Relaxed structures: Sr2Ta2O7

In Sr2Ta2O7, one O atom in 28 (site 4 of 5) was replaced by H, As or Br. All runs used one cell of 44 atoms, in which the atoms and the lattice relaxed.

Sr2Ta2O7 (Cmcm), relaxed in r2SCAN+D3(BJ):
{"group": "Cmcm", "cell": {"a": 3.952, "b": 27.191, "c": 5.686}, "sites": [["O", "4a", 0, 0, 0], ["O", "4c", 0, 0.3504, 0.75], ["O", "4c", 0, 0.4529, 0.25], ["O", "8f", 0, 0.0995, 0.0082], ["O", "8f", 0, 0.2068, 0.0111], ["Sr", "4c", 0, 0.2869, 0.25], ["Sr", "4c", 0, 0.4465, 0.75], ["Ta", "4c", 0, 0.0551, 0.75], ["Ta", "4c", 0, 0.1601, 0.25]]}

Sr2Ta2O7 (Cmcm), relaxed in r2SCAN0:
{"group": "Cmcm", "cell": {"a": 3.936, "b": 27.224, "c": 5.675}, "sites": [["O", "4a", 0, 0, 0], ["O", "4c", 0, 0.3511, 0.75], ["O", "4c", 0, 0.4531, 0.25], ["O", "8f", 0, 0.0989, 0.008], ["O", "8f", 0, 0.2058, 0.0124], ["Sr", "4c", 0, 0.2862, 0.25], ["Sr", "4c", 0, 0.4469, 0.75], ["Ta", "4c", 0, 0.0549, 0.75], ["Ta", "4c", 0, 0.1594, 0.25]]}

H substituting for O (site 4 of 5) in Sr2Ta2O7 (Cmcm), 1 in 28, relaxed in r2SCAN:
44
Lattice="3.9738 0.0055 5.684 3.9738 -0.0053 -5.6839 1.9872 13.6071 0.0129" pbc="T T T"
O 5.964 13.482 -5.585
Ta 3.972 1.48 -4.289
Ta 5.962 9.234 -4.229
O 5.96 10.987 -3.046
O 3.968 2.807 -2.901
O 3.977 0.106 -2.774
O 5.967 8.069 -2.788
O 3.971 5.71 -2.659
Sr 2.003 1.462 -1.495
Sr 5.942 1.461 -1.496
O 1.964 4.073 -1.472
O 5.985 4.069 -1.497
Ta 5.96 12.086 -1.471
O 3.976 12.289 -1.486
O 7.946 12.288 -1.484
Ta 3.974 4.333 -1.395
Sr 3.979 7.812 -1.281
Sr 7.944 7.862 -1.275
O 7.944 2.58 -0.246
O 3.978 2.624 -0.144
O 1.986 10.781 -0.101
O 5.963 10.787 -0.096
O 3.983 5.498 0.051
O 7.939 5.543 0.105
O 5.958 13.484 0.09
O 1.99 7.873 0.181
O 5.958 7.908 0.194
Ta 3.973 1.386 1.328
O 1.993 1.372 1.402
O 5.955 1.361 1.401
O 3.97 9.516 1.391
O 7.952 9.509 1.383
Sr 3.95 12.097 1.357
Sr 7.97 12.095 1.355
Ta 5.96 9.28 1.468
Sr 2.011 5.787 1.593
Sr 5.938 5.826 1.598
O 5.963 11.068 2.619
H 3.981 2.826 2.708
O 5.955 8.117 2.913
O 3.972 0.226 2.969
O 3.977 5.69 3.054
Ta 5.961 12.131 4.255
Ta 3.973 4.378 4.393

H substituting for O (site 4 of 5) in Sr2Ta2O7 (Cmcm), 1 in 28, relaxed in PBEsol:
44
Lattice="3.9637 0.0059 5.6559 3.9636 -0.0057 -5.6559 1.9821 13.5761 0.0138" pbc="T T T"
O 5.948 13.439 -5.526
Ta 3.963 1.469 -4.263
Ta 5.947 9.216 -4.217
O 5.944 10.967 -3.039
O 3.957 2.798 -2.872
O 5.953 8.037 -2.777
O 3.966 0.12 -2.732
O 3.961 5.698 -2.666
Sr 2 1.472 -1.489
Sr 5.926 1.47 -1.49
O 1.96 4.06 -1.464
O 5.968 4.055 -1.489
Ta 5.945 12.067 -1.463
O 3.965 12.266 -1.474
O 7.926 12.264 -1.473
Ta 3.964 4.321 -1.394
Sr 3.968 7.765 -1.284
Sr 7.923 7.807 -1.278
O 7.924 2.569 -0.245
O 3.967 2.624 -0.132
O 1.981 10.755 -0.096
O 5.947 10.761 -0.089
O 3.973 5.503 0.048
O 7.918 5.541 0.099
O 5.943 13.441 0.115
O 1.985 7.852 0.161
O 5.943 7.888 0.175
Ta 3.964 1.378 1.331
Sr 3.939 12.052 1.34
Sr 7.952 12.051 1.338
O 1.988 1.368 1.406
O 5.938 1.356 1.405
O 3.96 9.495 1.381
O 7.932 9.487 1.376
Ta 5.945 9.263 1.453
Sr 2.005 5.802 1.573
Sr 5.923 5.841 1.579
O 5.947 11.051 2.6
H 3.972 2.823 2.722
O 5.939 8.085 2.897
O 3.962 0.247 2.99
O 3.967 5.673 3.017
Ta 5.946 12.115 4.234
Ta 3.962 4.361 4.362

H substituting for O (site 4 of 5) in Sr2Ta2O7 (Cmcm), 1 in 28, relaxed in r2SCAN+D3(BJ):
44
Lattice="3.9692 0.0025 5.6649 3.9691 -0.002 -5.6648 1.9853 13.5266 0.0055" pbc="T T T"
O 5.957 13.39 -5.565
Ta 3.968 1.48 -4.279
Ta 5.955 9.169 -4.216
O 5.954 10.934 -3.066
O 3.963 2.821 -2.913
O 3.97 0.122 -2.756
O 5.96 8.026 -2.763
O 3.967 5.708 -2.638
Sr 2.004 1.46 -1.495
Sr 5.934 1.458 -1.496
O 1.962 4.06 -1.475
O 5.977 4.055 -1.498
Ta 5.954 12.012 -1.477
O 3.971 12.214 -1.494
O 7.938 12.213 -1.493
Ta 3.97 4.323 -1.386
Sr 3.975 7.793 -1.259
Sr 7.934 7.836 -1.258
O 7.936 2.556 -0.265
O 3.971 2.603 -0.161
O 1.984 10.687 -0.133
O 5.956 10.693 -0.127
O 3.979 5.466 0.071
O 7.929 5.505 0.122
O 5.952 13.389 0.091
O 1.986 7.797 0.188
O 5.954 7.832 0.202
Ta 3.969 1.382 1.323
Sr 3.946 12.022 1.335
Sr 7.962 12.022 1.334
O 1.99 1.369 1.394
O 5.947 1.36 1.392
O 3.966 9.447 1.371
O 7.943 9.444 1.366
Ta 5.954 9.212 1.462
Sr 2.007 5.73 1.603
Sr 5.933 5.77 1.609
O 5.956 11.009 2.581
H 3.976 2.833 2.681
O 5.95 8.071 2.919
O 3.968 0.235 2.967
O 3.972 5.678 3.052
Ta 5.955 12.051 4.228
Ta 3.968 4.358 4.379

H substituting for O (site 4 of 5) in Sr2Ta2O7 (Cmcm), 1 in 28, relaxed in HSE06:
44
Lattice="3.9609 -0.0043 5.686 3.9609 0.0043 -5.686 1.9804 13.6629 -0.0103" pbc="T T T"
O 5.936 13.562 -5.633
Ta 3.962 1.477 -4.293
Ta 5.943 9.307 -4.242
O 5.935 11.029 -3.051
O 3.957 2.784 -2.855
O 3.962 0.087 -2.807
O 5.95 8.113 -2.827
O 3.957 5.685 -2.693
Sr 2.001 1.457 -1.503
Sr 5.923 1.456 -1.503
O 5.969 4.06 -1.464
Ta 5.941 12.147 -1.469
O 3.96 12.37 -1.53
O 7.922 12.364 -1.537
O 1.954 4.063 -1.445
Ta 3.961 4.328 -1.421
Sr 3.964 7.81 -1.311
Sr 7.919 7.876 -1.295
O 7.919 2.595 -0.208
O 3.964 2.648 -0.098
O 1.978 10.855 -0.114
O 5.944 10.859 -0.11
O 3.969 5.524 0.007
O 5.942 13.562 0.036
O 7.915 5.577 0.071
O 1.988 7.947 0.153
O 5.933 7.975 0.163
Ta 3.963 1.395 1.335
O 1.978 1.346 1.432
O 5.942 1.343 1.436
O 3.957 9.581 1.366
O 7.925 9.564 1.351
Sr 3.938 12.168 1.378
Sr 7.946 12.165 1.374
Sr 2.011 5.85 1.544
Sr 5.912 5.881 1.548
Ta 5.939 9.337 1.452
O 5.946 11.096 2.612
H 3.963 2.795 2.753
O 3.959 0.2 2.944
O 5.933 8.147 2.872
O 3.965 5.655 3.03
Ta 5.943 12.175 4.249
Ta 3.96 4.374 4.387

As substituting for O (site 4 of 5) in Sr2Ta2O7 (Cmcm), 1 in 28, spin-polarized, relaxed in r2SCAN:
44
Lattice="3.9391 0.2058 5.7829 3.9406 -0.211 -5.7839 1.9609 13.9236 0.5024" pbc="T T T"
Ta 3.956 1.223 -4.586
Ta 5.882 9.297 -3.883
Sr 5.898 5.842 -3.501
O 4.008 2.486 -3.278
O 5.825 11.071 -2.737
O 6.09 13.715 -2.658
O 5.793 8.226 -2.382
O 3.899 5.795 -2.083
Sr 5.858 1.396 -1.692
Sr 2.023 1.522 -1.732
O 3.939 12.653 -1.295
Ta 5.889 12.237 -1.2
O 7.873 12.218 -1.191
O 1.979 4.249 -0.924
O 5.893 4.376 -0.928
Sr 7.872 8.299 -0.902
Ta 7.882 4.593 -0.772
Sr 3.927 8 -0.753
Ta 3.934 4.554 -0.707
O 3.994 2.519 -0.458
O 7.817 2.537 -0.411
O 2.144 10.971 0.211
O 5.725 11.007 0.225
O 6.036 13.738 0.216
O 3.917 5.784 0.66
O 1.926 8.094 0.684
O 5.926 8.145 0.689
O 7.888 5.492 0.806
O 1.965 1.111 0.87
Ta 3.927 1.3 1.11
O 5.922 1.113 1.223
O 7.879 9.877 1.621
Sr 3.901 12.395 1.737
Sr 7.908 12.424 1.672
Ta 5.922 9.575 1.901
O 3.923 9.751 1.953
Sr 5.899 6.097 2.227
As 3.875 3.463 2.426
O 3.769 0.197 2.696
O 5.963 11.404 2.987
O 6.013 8.519 3.413
O 3.973 6.279 3.846
Ta 5.922 12.478 4.649
O 5.779 13.893 6

As substituting for O (site 4 of 5) in Sr2Ta2O7 (Cmcm), 1 in 28, spin-polarized, relaxed in PBEsol:
44
Lattice="3.9276 0.2167 5.7422 3.9293 -0.2223 -5.7433 1.9545 13.873 0.5273" pbc="T T T"
Ta 3.947 1.2 -4.569
Ta 5.865 9.259 -3.836
Sr 5.871 5.83 -3.451
O 4.018 2.481 -3.27
O 5.79 11.026 -2.693
O 6.113 13.662 -2.605
O 5.768 8.177 -2.335
O 3.879 5.772 -2.048
Sr 5.835 1.381 -1.705
Sr 2.021 1.558 -1.746
O 3.928 12.646 -1.258
Ta 5.87 12.198 -1.16
O 7.851 12.128 -1.145
O 1.973 4.205 -0.922
O 5.876 4.371 -0.907
Sr 7.851 8.242 -0.884
Ta 7.861 4.572 -0.769
Ta 3.922 4.521 -0.675
Sr 3.913 7.941 -0.728
O 3.998 2.493 -0.485
O 7.779 2.517 -0.445
O 2.166 10.935 0.254
O 5.68 10.969 0.268
O 6.055 13.686 0.253
O 3.895 5.765 0.693
O 1.922 8.06 0.69
O 5.905 8.108 0.694
O 1.962 1.106 0.826
O 7.874 5.486 0.807
Ta 3.917 1.299 1.102
O 5.904 1.116 1.27
O 7.855 9.847 1.614
Sr 7.883 12.376 1.683
Sr 3.89 12.346 1.767
Ta 5.904 9.543 1.906
O 3.911 9.717 1.995
Sr 5.889 6.089 2.22
As 3.84 3.481 2.39
O 3.721 0.2 2.691
O 5.959 11.367 2.994
O 6.003 8.477 3.418
O 3.968 6.272 3.808
Ta 5.905 12.449 4.645
O 5.727 13.856 6.004

As substituting for O (site 4 of 5) in Sr2Ta2O7 (Cmcm), 1 in 28, spin-polarized, relaxed in r2SCAN+D3(BJ):
44
Lattice="3.9316 0.1902 5.7595 3.9339 -0.1968 -5.761 1.9547 13.8264 0.4678" pbc="T T T"
Ta 3.951 1.239 -4.561
Ta 5.863 9.231 -3.906
Sr 5.879 5.804 -3.488
O 4.006 2.517 -3.269
O 5.82 11.015 -2.791
O 6.094 13.654 -2.648
O 5.762 8.185 -2.392
O 3.893 5.779 -2.069
Sr 5.848 1.408 -1.692
Sr 2.013 1.518 -1.735
O 3.931 12.575 -1.335
Ta 5.876 12.149 -1.23
O 7.859 12.104 -1.204
O 1.974 4.22 -0.935
O 5.879 4.331 -0.94
Sr 7.855 8.312 -0.944
Ta 7.864 4.57 -0.772
Ta 3.924 4.525 -0.709
Sr 3.918 7.972 -0.749
O 3.981 2.488 -0.467
O 7.806 2.509 -0.423
O 2.168 10.853 0.145
O 5.683 10.886 0.161
O 6.025 13.613 0.211
O 3.909 5.744 0.665
O 1.899 8.005 0.654
O 5.933 8.054 0.66
O 7.867 5.419 0.826
O 1.962 1.104 0.87
Ta 3.917 1.295 1.112
O 5.915 1.108 1.234
O 7.862 9.815 1.552
Sr 7.89 12.341 1.631
Sr 3.89 12.303 1.683
Ta 5.914 9.492 1.856
O 3.914 9.646 1.917
Sr 5.89 6.043 2.224
As 3.871 3.455 2.407
O 3.754 0.204 2.71
O 5.945 11.326 2.917
O 6.017 8.458 3.379
O 3.958 6.254 3.844
Ta 5.91 12.373 4.593
O 5.773 13.76 5.971

As substituting for O (site 4 of 5) in Sr2Ta2O7 (Cmcm), 1 in 28, spin-polarized, relaxed in r2SCAN0:
44
Lattice="3.9206 0.2145 5.7613 3.9215 -0.2187 -5.762 1.9534 13.8932 0.5214" pbc="T T T"
Ta 3.934 1.208 -4.569
Ta 5.86 9.279 -3.849
Sr 5.874 5.827 -3.496
O 3.975 2.452 -3.26
O 5.806 11.036 -2.684
O 6.038 13.669 -2.631
O 5.783 8.201 -2.367
O 3.883 5.766 -2.083
Sr 5.831 1.384 -1.685
Sr 2.014 1.509 -1.719
O 3.922 12.603 -1.252
Ta 5.863 12.21 -1.175
O 7.836 12.238 -1.167
O 1.971 4.235 -0.918
O 5.866 4.355 -0.924
Sr 7.836 8.228 -0.868
Ta 7.845 4.575 -0.769
Sr 3.911 7.969 -0.758
Ta 3.917 4.537 -0.711
O 3.973 2.513 -0.447
O 7.785 2.534 -0.397
O 5.989 13.718 0.235
O 2.103 10.978 0.252
O 5.73 11.009 0.266
O 3.902 5.761 0.645
O 1.932 8.1 0.695
O 5.888 8.151 0.704
O 7.851 5.503 0.781
O 1.957 1.108 0.89
Ta 3.911 1.293 1.101
O 5.892 1.103 1.194
O 7.843 9.856 1.665
Sr 3.883 12.375 1.749
Sr 7.874 12.393 1.683
Ta 5.89 9.565 1.915
O 3.906 9.762 1.951
Sr 5.87 6.09 2.214
As 3.861 3.449 2.423
O 3.772 0.202 2.687
O 5.931 11.383 3.016
O 5.969 8.505 3.411
O 3.954 6.248 3.821
Ta 5.893 12.467 4.653
O 5.77 13.886 5.995

As substituting for O (site 4 of 5) in Sr2Ta2O7 (Cmcm), 1 in 28, spin-polarized, relaxed in HSE06:
44
Lattice="3.9338 0.2295 5.7872 3.9336 -0.2322 -5.7872 1.9625 14.0033 0.5541" pbc="T T T"
Ta 3.946 1.189 -4.599
Ta 5.885 9.352 -3.832
Sr 5.897 5.871 -3.5
O 3.992 2.427 -3.276
O 5.82 11.101 -2.64
O 6.057 13.741 -2.648
O 5.814 8.25 -2.355
O 3.893 5.794 -2.088
Sr 5.848 1.383 -1.692
Sr 2.026 1.54 -1.725
O 7.862 12.338 -1.153
O 3.935 12.701 -1.224
Ta 5.884 12.308 -1.147
O 1.98 4.267 -0.906
O 5.888 4.412 -0.906
Sr 3.925 8.013 -0.753
Sr 7.865 8.229 -0.837
Ta 3.933 4.573 -0.696
O 3.996 2.547 -0.445
O 7.803 2.562 -0.395
O 6.019 13.854 0.236
O 2.099 11.096 0.307
O 5.764 11.129 0.32
O 3.913 5.811 0.659
O 1.952 8.19 0.719
O 5.899 8.242 0.727
O 7.884 5.569 0.774
O 1.963 1.115 0.873
Ta 3.925 1.296 1.099
O 5.907 1.115 1.197
O 7.871 9.934 1.723
Sr 7.905 12.489 1.729
Sr 3.9 12.472 1.806
Ta 5.91 9.655 1.955
O 3.92 9.862 1.988
Sr 5.891 6.151 2.225
As 3.861 3.468 2.44
O 3.779 0.193 2.673
O 5.957 11.472 3.077
O 5.982 8.575 3.448
O 3.976 6.286 3.83
Ta 5.913 12.581 4.708
Ta 3.941 4.836 5.021
O 5.774 14.027 6.024

Br substituting for O (site 4 of 5) in Sr2Ta2O7 (Cmcm), 1 in 28, relaxed in r2SCAN:
44
Lattice="3.9539 0.1364 5.7807 3.9536 -0.1402 -5.7805 1.9704 13.8311 0.3336" pbc="T T T"
Ta 3.955 1.328 -4.462
Ta 5.914 9.28 -4.055
Sr 5.948 5.867 -3.68
O 3.957 2.645 -3.152
O 4.001 -0.06 -2.971
O 5.914 11.054 -2.934
O 5.869 8.205 -2.546
O 3.937 5.777 -2.286
Sr 1.975 1.468 -1.654
Sr 5.928 1.487 -1.672
Ta 5.921 12.157 -1.352
O 3.952 12.431 -1.386
O 7.901 12.327 -1.334
O 5.931 4.226 -1.151
O 1.969 4.225 -1.085
Ta 3.95 4.472 -0.96
Sr 7.889 8.237 -1
Sr 3.958 7.957 -0.928
Ta 7.9 4.546 -0.833
O 3.965 2.47 -0.39
O 7.888 2.556 -0.328
O 5.869 10.868 0.043
O 2.024 10.9 0.055
O 5.931 13.539 0.24
O 3.967 5.654 0.429
O 1.949 7.988 0.514
O 5.941 8.049 0.547
O 7.882 5.495 0.695
Ta 3.954 1.171 1.099
O 1.981 1.245 1.174
O 5.93 1.207 1.225
O 7.911 9.734 1.541
Sr 3.89 12.264 1.539
Sr 7.966 12.283 1.532
O 3.938 9.668 1.677
Ta 5.935 9.504 1.752
Sr 5.897 6.089 2.101
Br 3.995 3.445 2.413
O 5.935 11.326 2.814
O 3.916 0.271 2.853
O 5.98 8.429 3.267
O 3.956 6.118 3.709
Ta 5.931 12.394 4.51
O 5.922 13.766 5.991

Br substituting for O (site 4 of 5) in Sr2Ta2O7 (Cmcm), 1 in 28, relaxed in PBEsol:
44
Lattice="3.9472 0.1222 5.7419 3.9466 -0.1251 -5.7414 1.9684 13.7578 0.298" pbc="T T T"
Ta 3.946 1.351 -4.394
Ta 5.911 9.245 -4.056
Sr 5.947 5.852 -3.723
O 3.942 2.699 -3.087
O 3.986 -0.008 -2.889
O 5.899 11.017 -2.941
O 5.873 8.153 -2.551
O 3.934 5.743 -2.358
Sr 1.958 1.473 -1.623
Sr 5.93 1.496 -1.643
Ta 5.911 12.108 -1.352
O 3.947 12.379 -1.377
O 7.888 12.29 -1.339
O 5.929 4.179 -1.199
O 1.959 4.185 -1.135
Ta 3.943 4.405 -1.054
Sr 3.953 7.856 -0.98
Sr 7.876 8.125 -0.999
O 3.956 2.435 -0.386
O 7.877 2.554 -0.308
O 5.872 10.807 0.031
O 2.011 10.855 0.053
O 5.918 13.44 0.263
O 3.963 5.582 0.351
O 1.971 7.938 0.466
O 5.909 7.995 0.502
O 7.87 5.533 0.615
Ta 3.947 1.167 1.125
O 1.977 1.253 1.218
O 5.919 1.212 1.253
O 7.898 9.659 1.511
Sr 3.883 12.19 1.509
Sr 7.952 12.2 1.494
O 3.934 9.633 1.647
Ta 5.92 9.448 1.717
Sr 5.881 6.053 2.024
Br 3.994 3.44 2.372
O 5.93 11.27 2.781
O 3.916 0.292 2.895
O 5.959 8.354 3.225
O 3.947 6.071 3.603
Ta 5.922 12.339 4.469
Ta 3.94 4.647 4.858
O 5.917 13.694 5.977

Br substituting for O (site 4 of 5) in Sr2Ta2O7 (Cmcm), 1 in 28, relaxed in r2SCAN+D3(BJ):
44
Lattice="3.9486 0.1192 5.7587 3.9479 -0.1232 -5.7582 1.9672 13.7404 0.2936" pbc="T T T"
Ta 3.95 1.349 -4.433
Ta 5.902 9.22 -4.077
Sr 5.94 5.827 -3.681
O 3.952 2.677 -3.131
O 5.906 11 -2.978
O 4.006 -0.03 -2.937
O 5.848 8.162 -2.56
O 3.932 5.76 -2.294
Sr 5.924 1.487 -1.663
Sr 1.966 1.466 -1.644
Ta 5.911 12.078 -1.381
O 7.89 12.231 -1.354
O 3.947 12.366 -1.425
O 5.924 4.197 -1.167
O 1.964 4.195 -1.101
Ta 3.944 4.442 -0.985
Sr 7.877 8.238 -1.038
Sr 3.953 7.918 -0.939
Ta 7.888 4.528 -0.842
O 3.961 2.444 -0.393
O 7.875 2.538 -0.329
O 2.04 10.801 0.001
O 5.839 10.762 -0.017
O 5.924 13.428 0.222
O 3.961 5.612 0.412
O 1.934 7.909 0.478
O 5.945 7.968 0.514
O 7.871 5.447 0.699
Ta 3.947 1.163 1.104
O 1.977 1.244 1.176
O 5.922 1.201 1.241
O 7.899 9.673 1.479
Sr 3.884 12.177 1.492
Sr 7.957 12.207 1.493
O 3.933 9.577 1.644
Ta 5.93 9.425 1.71
Sr 5.887 6.031 2.08
Br 3.99 3.43 2.395
O 5.926 11.25 2.752
O 3.901 0.27 2.86
O 5.984 8.368 3.232
O 3.949 6.091 3.691
Ta 5.924 12.298 4.456
O 5.913 13.653 5.95
